Monoclinic Ge4SSe7 from first principles

This crystal was built from Sn4SSe7 (Pm; itself made from SnSe2 by substitution) by replacing Sn by Ge.

VASP relaxed the cell in r2SCAN+D3(BJ), with PBE PAW potentials (S, Ge_d, Se), a 500 eV cutoff, Gaussian smearing of 0.1 eV. That geometry also served for TPSS (VASP) and PBEsol+D3(BJ) (GPAW). A copy was also relaxed with PBE+D3(BJ) (VASP).

Computing times, on virtual CPUs of a shared server
Method | k-points | One run
r2SCAN+D3(BJ) (VASP) | 5×9×3 | not given
r2SCAN+D3(BJ) (GPAW) | 5×9×3 | 3 min on 8 CPUs
PBE+D3(BJ) (VASP) | 5×9×3 | not given
PBEsol+D3(BJ) (GPAW) | 5×9×3 | 3.1 min on 4 CPUs
TPSS (VASP) | 5×9×3 | not given
One run is the wall time to compute the 12-atom cell from scratch, at fixed geometry with those k-points, plus any analysis of its bands, orbitals and charges, which differs between methods.

The density of states is a broadened average over interpolated bands, and can be 20% or more from the value at the Fermi level itself. The formation energy's elemental references include the S8 molecule.

Monoclinic, Pm (No. 6), with a = 6.183 Å, b = 3.571 Å, c = 12.211 Å, β = 90.1°
S 1a (0.832, 0, 0.1136)
Se 1b (0.334, 1/2, 0.6207), 1a (0.166, 0, 0.8820), 1b (0.334, 1/2, 0.1259), 1a (0.166, 0, 0.3763), 1a (0.833, 0, 0.6210), 1b (0.667, 1/2, 0.8809), 1b (0.668, 1/2, 0.3759)
Ge 1b (0.997, 1/2, 0.0033), 1b (0.000, 1/2, 0.4988), 1a (0.503, 0, 0.0036), 1a (0.500, 0, 0.4980)

Property | r2SCAN+D3(BJ) | PBE+D3(BJ) | TPSS | PBEsol+D3(BJ)
Band gap (eV) | 0.05 | 0.00 | 0.00 | 0.00
Formation energy (eV/atom) | −0.190 | −0.170 | n/a | n/a
Volume per atom (Å³) | 22.47 | 21.86 | n/a | n/a
Density of states within 0.4 eV of E_F (states/eV per atom) | n/a | 0.28 | 0.23 | 0.26